Relaxed structures: CsF

Films of CsF with (110) faces were cut to different thicknesses. Each has the bulk's composition, and bare surfaces. The in-plane lattice was held at the bulk's, and all atoms relaxed.

CsF (Fm-3m), relaxed in RPBE (SIESTA):
{"group": "Fm-3m", "cell": {"a": 6.242}, "sites": [["Cs", "4a", 0, 0, 0], ["F", "4b", 0, 0, 0.5]]}

The (110) surface of CsF (Fm-3m), 6.3 Å film, relaxed in PBEsol (Quantum ESPRESSO):
6
Lattice="5.9482 0 0 0 4.206 0 0 0 17.2033" pbc="T T F"
Cs 2.974 2.103 6.578
F 0 2.103 6.652
Cs 0 0 8.602
F 2.974 0 8.602
F 0 2.103 10.551
Cs 2.974 2.103 10.625

The (110) surface of CsF (Fm-3m), 8.4 Å film, relaxed in PBEsol (Quantum ESPRESSO):
8
Lattice="5.9482 0 0 0 4.206 0 0 0 19.3049" pbc="T T F"
Cs 2.974 2.103 6.509
F 0 2.103 6.782
F 2.974 0 8.344
Cs 0 0 8.613
Cs 2.974 2.103 10.692
F 0 2.103 10.961
F 2.974 0 12.523
Cs 0 0 12.796

The (110) surface of CsF (Fm-3m), 10.5 Å film, relaxed in PBEsol (Quantum ESPRESSO):
10
Lattice="5.9482 0 0 0 4.206 0 0 0 21.4065" pbc="T T F"
Cs 2.974 2.103 6.56
F 0 2.103 6.694
F 2.974 0 8.485
Cs 0 0 8.572
F 0 2.103 10.703
Cs 2.974 2.103 10.703
Cs 0 0 12.835
F 2.974 0 12.921
F 0 2.103 14.712
Cs 2.974 2.103 14.847

The (110) surface of CsF (Fm-3m), 12.6 Å film, relaxed in PBEsol (Quantum ESPRESSO):
12
Lattice="5.9482 0 0 0 4.206 0 0 0 23.5081" pbc="T T F"
Cs 2.974 2.103 6.522
F 0 2.103 6.749
F 2.974 0 8.395
Cs 0 0 8.605
Cs 2.974 2.103 10.667
F 0 2.103 10.846
F 2.974 0 12.662
Cs 0 0 12.841
Cs 2.974 2.103 14.903
F 0 2.103 15.114
F 2.974 0 16.759
Cs 0 0 16.986

The (110) surface of CsF (Fm-3m), 12.6 Å film, relaxed in RPBE (SIESTA):
12
Lattice="6.2421 0 0 0 4.4138 0 0 0 23.5081" pbc="T T F"
Cs 3.121 2.207 6.299
F 0 2.207 6.537
F 3.121 0 8.206
Cs 0 0 8.393
Cs 3.121 2.207 10.661
F 0 2.207 10.803
F 3.121 0 12.705
Cs 0 0 12.847
Cs 3.121 2.207 15.115
F 0 2.207 15.303
F 3.121 0 16.971
Cs 0 0 17.209
